Tetragonal Pt8Cd from first principles

Pt8Cd was built from Pt8Al (I4/mmm) by replacing Al by Cd.

How was it computed?
Structure relaxed by r2SCAN in the program VASP. Also run on that structure: all-electron LDA (VWN) (FLEUR). Relaxed separately: PBEsol (VASP) and the machine-learned potential PET-MAD-S 1.6.

Computing times, on virtual CPUs of a shared AMD EPYC server
Method | k-points | One run
r2SCAN (VASP) | 8×8×8 | not given
r2SCAN (GPAW) | 8×8×8 | 4.8 min on 8 CPUs
PBEsol (VASP) | 8×8×8 | not given
LDA (VWN) (FLEUR) | 8×8×8 | not given
v2-sregTM (VASP) | 8×8×8 | not given
revTPSS (VASP) | 8×8×8 | not given
PET-MAD-S 1.6 | n/a | under 1 s on 1 CPU
One run is the wall time to compute the 9-atom cell from scratch, at fixed geometry with those k-points, plus any analysis of its bands, orbitals and charges, which differs between methods.

The density of states is a broadened average over interpolated bands, and can be 20% or more from the value at the Fermi level itself.

Where are the atoms?
data_Pt8Cd
_symmetry_space_group_name_H-M 'I4/mmm'
_symmetry_Int_Tables_number 139
_cell_length_a 8.437
_cell_length_b 8.437
_cell_length_c 3.963
_cell_angle_alpha 90
_cell_angle_beta 90
_cell_angle_gamma 90
loop_
_atom_site_label
_atom_site_fract_x
_atom_site_fract_y
_atom_site_fract_z
Cd1 0 0 0
Pt1 0.3323 0.3323 0
Pt2 0 0.3338 0

What is known of its stability?
At 0 K, PET-MAD-S 1.6 finds no imaginary vibration in a supercell of 72 atoms.

What does the calculation predict?
Formation energy (eV/atom): r2SCAN gives −0.103, PBEsol gives −0.075, PET-MAD-S 1.6 gives −0.102
Volume per atom (Å³): r2SCAN gives 15.67, PBEsol gives 15.34, PET-MAD-S 1.6 gives 15.69
Bulk modulus (GPa): PET-MAD-S 1.6 gives 202
Density of states at E_F (states/eV per atom): r2SCAN gives 0.99, PBEsol gives 1.07, LDA (VWN) gives 1.10

It has no band gap in r2SCAN, and the states at the Fermi level are mainly Pt d. The tight-binding model GFN1-xTB disagrees on the volume per atom, giving 16.88 Å³.